Computed properties of Ti2NiCu (P21/m)

This crystal was modelled from Ti2CoCu (P21/m; itself made from TiCu by substitution) by replacing Co by Ni.

How was it computed?
The DFT code relaxed the cell in LDA, with the DFT code's soft PAW datasets, plane waves to 420 eV, Gaussian smearing of 0.1 eV. A copy was also relaxed with the machine-learned potential PET-OMat-S and r2SCAN.

Computing times, on virtual CPUs of a shared Intel Xeon (Granite Rapids) server
Method | k-points | One run
LDA | 7×13×7 | 3.2 min on 2 CPUs
r2SCAN | 7×13×7 | 2.9 min on 2 CPUs
PET-OMat-S | n/a | under 1 s on 1 CPU
One run is the wall time to compute the 8-atom cell from scratch, at fixed geometry with those k-points, plus any analysis of its bands, orbitals and charges, which differs between methods.

The density of states is a broadened average over interpolated bands, and can be 20% or more from the value at the Fermi level itself. The properties listed below are for a state with no moment on Ni.

Where are the atoms?
data_Ti2NiCu
_symmetry_space_group_name_H-M 'P21/m'
_symmetry_Int_Tables_number 11
_cell_length_a 6.038
_cell_length_b 3.017
_cell_length_c 6.451
_cell_angle_alpha 90
_cell_angle_beta 117.82
_cell_angle_gamma 90
loop_
_atom_site_label
_atom_site_fract_x
_atom_site_fract_y
_atom_site_fract_z
Ti1 0.0557 0.25 0.3477
Ti2 0.5436 0.25 0.349
Ni1 0.186 0.75 0.1224
Cu1 0.3185 0.25 0.8903

What is known of its stability?
At 0 K, LDA finds no imaginary vibration at the zone centre.

What does the calculation predict?
Property | LDA | PET-OMat-S | r2SCAN
Formation energy (eV/atom) | −0.260 | −0.249 | −0.230
Volume per atom (Å³) | 12.99 | 13.94 | 13.74
Bulk modulus (GPa) | n/a | 136 | n/a
Density of states at E_F (states/eV per atom) | 0.67 | n/a | 0.67
Highest phonon at Γ (cm⁻¹) | 325 | 306 | n/a

It has no band gap in LDA, and the states at the Fermi level are mainly Ti d.